Relaxed structures: InAs

One point defect at a time was put into InAs: In vacancy; As-on-In antisite; Li interstitial. The perfect cell has 32 atoms. Its lattice was held, and the atoms relaxed.

A neutral Li interstitial in InAs (F-43m), 32-atom cell, relaxed in PBEsol (GPAW):
{"group": "I-43m", "cell": {"a": 12.156}, "sites": [["As", "8c", 0.1253, 0.1253, 0.1253], ["As", "24g", 0.1237, 0.3743, 0.3743], ["In", "8c", 0.2485, 0.2485, 0.7515], ["In", "12d", 0, 0.25, 0.5], ["In", "12e", 0, 0, 0.2548], ["Li", "2a", 0, 0, 0]]}
